Computed properties of Ba2Ca4P2SbAs (I4mm)

This crystal was modelled from BaCa2PSb (P4mm) by replacing 50% of the Sb by As in an ordered pattern.

Our DFT code relaxed the cell in r2SCAN, with our DFT code's soft PAW datasets, plane waves to 500 eV, Gaussian smearing of 0.02 eV. That geometry also served for the hybrid HSE06 (our DFT code). A copy was also relaxed with PBEsol (our DFT code).

Computing times, on virtual CPUs of a shared AMD EPYC server
Method | k-points | One run
r2SCAN (our DFT code) | 4×4×4 | 81 s on 1 CPU
PBEsol (our DFT code) | 4×4×4 | 42 s on 1 CPU
SCAN (VASP) | 4×4×4 | not given
r2SCAN-L (VASP) | 4×4×4 | not given
M06-SX (VASP) | 2×2×2 | not given
HSE06 (our DFT code) | 2×2×2 | 59 s on 1 CPU
One run is the wall time to compute the 10-atom cell from scratch, at fixed geometry with those k-points, plus any analysis of its bands, orbitals and charges, which differs between methods.

Spin-orbit coupling is left out of the properties listed below, though the crystal holds Sb. The formation energy's elemental references include orthorhombic P.

The crystal is tetragonal (I4mm). Its primitive cell in extended XYZ format, in Å:
10
Lattice="-5.1345 5.1345 0 -5.1345 -5.1345 0 5.1345 0 7.1071" pbc="T T T"
P 0 0 4.034
P -5.134 0 4.034
Ca -7.702 0.047 3.032
Ca -2.567 -0.047 3.032
Ca -5.088 -2.567 3.032
Ca -5.181 2.567 3.032
As -2.567 -2.567 1.346
Sb -2.567 2.567 1.079
Ba -5.134 0 7.084
Ba 0 0 7.084

Property | r2SCAN | HSE06 | PBEsol
Band gap (eV) | 2.03 | 2.31 | 1.62
Formation energy (eV/atom) | −1.243 | n/a | −1.026
Volume per atom (Å³) | 37.47 | n/a | 36.08
Harmonic-mean electron mass (m_e) | 0.548 | n/a | 0.512
Harmonic-mean hole mass (m_e) | 1.73 | n/a | 1.66
Long-wavelength refractive index | 2.43 | n/a | 2.62

In r2SCAN the gap is indirect; the valence edge is mainly Sb p, As p and P p. Local-orbital LDA in the program GPAW disagrees on the harmonic-mean electron mass, giving 0.290 m_e.

At 0 K, r2SCAN finds a vibration that is very soft or unstable.